Computed properties of NiInAs (P4/nmm)

This crystal was built from NiZnAs (P4/nmm) by replacing Zn by In.

Method
We optimised the atoms and lattice with plane-wave r2SCAN, keeping the symmetry. For comparison we relaxed it with the hybrid HSE06.

Computing times, on virtual CPUs of a shared AMD EPYC server
Method | k-points | One run
r2SCAN | 10×10×7 | 55 s on 1 CPU
r2SCAN (second run) | 10×10×7 | 31 s on 1 CPU
HSE06 | 8×8×6 | 57 s on 6 CPUs
PBEsol+DMFT (w2dynamics) | 10×10×8 | not given
One run is the wall time to compute the 6-atom cell from scratch, at fixed geometry with those k-points, plus any analysis of its bands, orbitals and charges, which differs between methods. DMFT's k-points and times are for primitive cells, which can have fewer atoms, and one run covers its bands and all the iterations of its loop.

A machine-learned potential finds that this structure, once disturbed, distorts and gains at least 25 meV per atom. The properties listed below are for a state with no moment on Ni. The plasma energy is the unscreened one, from the bands' slopes on the Fermi surface, which was sampled on a fine grid of its own, and not on the k-mesh. It is not the plasmon's energy, which is shifted by transitions between bands. Among metals that have been measured, Drude fits to optical data mostly come within 10% of such values for simple and noble metals. They are up to about 40% lower for transition metals and their compounds, and lower still for strongly correlated ones. The mean over directions is a root mean square. The product ρλ of resistivity and mean free path follows from the Fermi surface alone, which was sampled on a fine grid of its own, and not on the k-mesh. It assumes one mean free path λ for all electrons, and gives neither ρ nor λ by itself. The smaller it is, the less resistivity a thin film's or wire's surfaces add. As a guide to real films it is rough: among metals that have been measured, fits to resistivity against thickness match it for some, and are larger for most, at times tenfold. The mean over directions is a harmonic one. HSE06 tends to make a metal's bands too wide and its moments too large, so a GGA is often nearer to measurement.

Properties
Property | r2SCAN | HSE06
Formation energy (eV/atom) | −0.114 | −0.169
Volume per atom (Å³) | 17.47 | 17.28
Drude plasma energy (mean over directions), in eV | 4.30 | n/a
Resistivity times mean free path, ρλ (mean over directions), in 10⁻¹⁶ Ω m² | 15.1 | n/a

It has no band gap in r2SCAN. It has none in HSE06 either. Dynamical mean-field theory (PBEsol+DMFT in w2dynamics; U = 8.5 eV and J = 0.93 eV on Ni d; a static U of 2 eV on As p) describes the paramagnet at 600 K. Such results depend on U and J, and some true Mott insulators stay metals. The paramagnet is a Fermi liquid. It has a mass enhancement of 1.2 and no large unscreened d moment.

Stability
At 0 K, PBEsol in a DFT program finds it unstable, with imaginary vibration at the zone centre (down to 28i cm⁻¹).

Structure
The crystal is tetragonal (P4/nmm). Its primitive cell in extended XYZ format, in Å:
6
Lattice="4.2427 0 0 0 4.2427 0 0 0 5.8239" pbc="T T T"
Ni 0 0 0
Ni 2.121 2.121 0
In 2.121 0 1.739
In 0 2.121 4.084
As 2.121 0 4.475
As 0 2.121 1.349